Relaxed structures: Ge

One point defect at a time was put into strained Ge: Ge vacancy; Ge interstitial; O interstitial. The perfect cell has 36 atoms. Its lattice was held, and the atoms relaxed.

Ge (P-3m1), under +1.5% of biaxial strain in the (0001) plane, relaxed in PBEsol (GPAW):
{"group": "P-3m1", "cell": {"a": 4.068, "c": 6.57}, "sites": [["Ge", "2d", "1/3", "2/3", 0.0617], ["Ge", "2d", "1/3", "2/3", 0.4382]]}

A neutral Ge vacancy in Ge (P-3m1), under +1.5% of biaxial strain in the (0001) plane, 36-atom cell, spin-polarized, relaxed in PBEsol (GPAW):
{"group": "R3m", "cell": {"a": 12.203, "c": 19.711}, "sites": [["Ge", "3a", 0, 0, 0.0991], ["Ge", "3a", 0, 0, 0.4074], ["Ge", "3a", 0, 0, 0.5333], ["Ge", "3a", 0, 0, 0.743], ["Ge", "3a", 0, 0, 0.869], ["Ge", "9b", 0.2079, 0.1039, 0.2359], ["Ge", "9b", 0.216, 0.108, 0.0404], ["Ge", "9b", 0.219, 0.1095, 0.9131], ["Ge", "9b", 0.2209, 0.1105, 0.3635], ["Ge", "9b", 0.2213, 0.1106, 0.7011], ["Ge", "9b", 0.2216, 0.1108, 0.5751], ["Ge", "18c", 0.0006, 0.3322, 0.4084], ["Ge", "18c", 0.0014, 0.3347, 0.8681]]}

A neutral Ge interstitial in Ge (P-3m1), under +1.5% of biaxial strain in the (0001) plane, 36-atom cell, relaxed in PBEsol (GPAW):
{"group": "R3m", "cell": {"a": 12.203, "c": 19.711}, "sites": [["Ge", "3a", 0, 0, 0.7501], ["Ge", "9b", 0.1024, 0.5512, 0.4799], ["Ge", "9b", 0.1049, 0.5524, 0.3519], ["Ge", "9b", 0.1099, 0.555, 0.6867], ["Ge", "9b", 0.1103, 0.5552, 0.8123], ["Ge", "9b", 0.1105, 0.2211, 0.4805], ["Ge", "9b", 0.1107, 0.2214, 0.3551], ["Ge", "9b", 0.2128, 0.1064, 0.1888], ["Ge", "9b", 0.214, 0.107, 0.9777], ["Ge", "9b", 0.2197, 0.1099, 0.3139], ["Ge", "9b", 0.2211, 0.4421, 0.3135], ["Ge", "9b", 0.2217, 0.1108, 0.852], ["Ge", "9b", 0.2219, 0.111, 0.521]]}

A neutral O interstitial in Ge (P-3m1), under +1.5% of biaxial strain in the (0001) plane, 36-atom cell, relaxed in PBEsol (GPAW):
{"group": "C2", "cell": {"a": 14.91, "b": 12.203, "c": 9.634, "beta": 104.8}, "sites": [["Ge", "4c", 0.0333, 0.8353, 0.6312], ["Ge", "4c", 0.0343, 0.5005, 0.6317], ["Ge", "4c", 0.0352, 0.1653, 0.6313], ["Ge", "4c", 0.0751, 0.6735, 0.0915], ["Ge", "4c", 0.0751, 0.3348, 0.0894], ["Ge", "4c", 0.0878, 0.1678, 0.2394], ["Ge", "4c", 0.0902, 0.5036, 0.2385], ["Ge", "4c", 0.1011, 0.993, 0.1209], ["Ge", "4c", 0.102, 0.8278, 0.2647], ["Ge", "4c", 0.1299, 0.3329, 0.699], ["Ge", "4c", 0.1301, 0.6679, 0.7011], ["Ge", "4c", 0.1314, 0.9998, 0.708], ["Ge", "4c", 0.1985, 0.6712, 0.9637], ["Ge", "4c", 0.1995, 0.3327, 0.9626], ["Ge", "4c", 0.2101, 0.0026, 0.9693], ["Ge", "4c", 0.2395, 0.1603, 0.4162], ["Ge", "4c", 0.2421, 0.4991, 0.4186], ["Ge", "4c", 0.2491, 0.3274, 0.5599], ["O", "2a", 0, 0.9333, 0]]}
